Monoclinic Pb6SeS2Br6 from first principles

Pb6SeS2Br6 was built from Pb2SeBr2 (R-3m) by replacing 66.7% of the Se by S in an ordered pattern.

How was it computed?
The geometry is from r2SCAN+rVV10 (VASP, 450 eV cutoff) under symmetry constraints. Single-point runs followed with the hybrid HSE06 (VASP). Values from rev-vdW-DF2 (Quantum ESPRESSO) follow a separate relaxation.

Computing times, on virtual CPUs of a shared Intel Xeon server
Method | k-points | One run
r2SCAN+rVV10 (VASP) | 4×4×3 | not given
rev-vdW-DF2 (Quantum ESPRESSO) | 4×4×3 | 5.4 min on 8 CPUs
HSE06 (VASP) | 2×2×2 | not given
r2SCANh (VASP) | 2×2×2 | not given
One run is the wall time to compute the 15-atom cell from scratch, at fixed geometry with those k-points, plus any analysis of its bands, orbitals and charges, which differs between methods.

Spin-orbit coupling is left out of the properties listed below, though the crystal holds Pb. The formation energy's elemental references include the Br2 molecule and the S8 molecule.

What does the calculation predict?
Property | r2SCAN+rVV10 | HSE06 | rev-vdW-DF2
Band gap (eV) | 1.73 | 2.09 | 1.41
Formation energy (eV/atom) | −1.007 | n/a | −0.926
Volume per atom (Å³) | 31.75 | n/a | 32.02
Harmonic-mean electron mass (m_e) | 0.304 | n/a | n/a

In r2SCAN+rVV10 the gap is direct in this ordered cell; the valence edge is mainly Pb s, S p and Br p; the conduction edge is mainly Pb p.

Where are the atoms?
The crystal is monoclinic (C2/m). Its primitive cell in fractional coordinates:
a, b, c = 7.471, 7.471, 10.164 Å; α, β, γ = 97.04°, 104.18°, 60°
S 0.0001 0.9997 0
S 0.3332 0.3336 0
Se 0.6667 0.6667 0
Br 0.55 0.3386 0.6497
Br 0.8782 0.6667 0.6507
Br 0.2219 0.9948 0.6497
Br 0.7833 0.9948 0.3503
Br 0.1114 0.3386 0.3503
Br 0.4552 0.6667 0.3493
Pb 0.385 0.0067 0.1745
Pb 0.725 0.3267 0.1745
Pb 0.0645 0.6667 0.1745
Pb 0.9483 0.3267 0.8255
Pb 0.2689 0.6667 0.8255
Pb 0.6083 0.0067 0.8255